Computed properties of KSrBrI2 (Cmcm)

The starting structure is a calculated one from the Alexandria database (agm004988510).

How was it computed?
Structure relaxed by HSE06 in our DFT code. Relaxed separately: the machine-learned potential SevenNet-l3i5+D3(BJ) and PBEsol (our DFT code).

Computing times, on virtual CPUs of a shared AMD EPYC server
Method | k-points | One run
HSE06 (our DFT code) | 5×5×2 | 1.7 min on 4 CPUs
HSE06 (VASP) | 3×3×1 | not given
PBEsol (our DFT code) | 5×5×2 | 38 s on 1 CPU
r2SCAN (our DFT code) | 5×5×2 | 75 s on 1 CPU
r2SCAN+rVV10 (our DFT code) | 5×5×2 | 36 s on 2 CPUs
TASK (GPAW) | 5×5×2 | not given
HISS (our DFT code) | 3×3×1 | 62 s on 1 CPU
SevenNet-l3i5+D3(BJ) | n/a | under 1 s on 1 CPU
One run is the wall time to compute the 10-atom cell from scratch, at fixed geometry with those k-points, plus any analysis of its bands, orbitals and charges, which differs between methods. Semilocal runs correct the energies, forces and stresses of HSE06 (VASP) for a coarse k-mesh, and a single run's time leaves them out.

The formation energy's elemental references include the Br2 molecule and the I2 molecule.

Where are the atoms?
{"space_group": "Cmcm (No. 63)", "abc_angstrom": [4.771, 15.573, 11.265], "angles": [90, 90, 90], "sites": [["K", "4c", 0, 0.7276, 0.25], ["Br", "4c", 0, 0.0766, 0.25], ["Sr", "4a", 0, 0, 0], ["I", "8f", 0, 0.3605, 0.0598]]}

K has 2 Br at 3.35 and 6 I at 3.75 to 3.82 Å; Sr has 2 Br at 3.06 and 4 I at 3.30 Å.

What does the calculation predict?
Property | Method and value
Formation energy (eV/atom) | HSE06 gives −1.987, SevenNet-l3i5+D3(BJ) gives −2.034, PBEsol gives −1.913
Bulk modulus (GPa) | SevenNet-l3i5+D3(BJ) gives 17, PBEsol gives 16
Shear modulus (GPa) | SevenNet-l3i5+D3(BJ) gives 6, PBEsol gives 7

What is known of its stability?
At 0 K, PBEsol finds no imaginary vibration at the zone centre.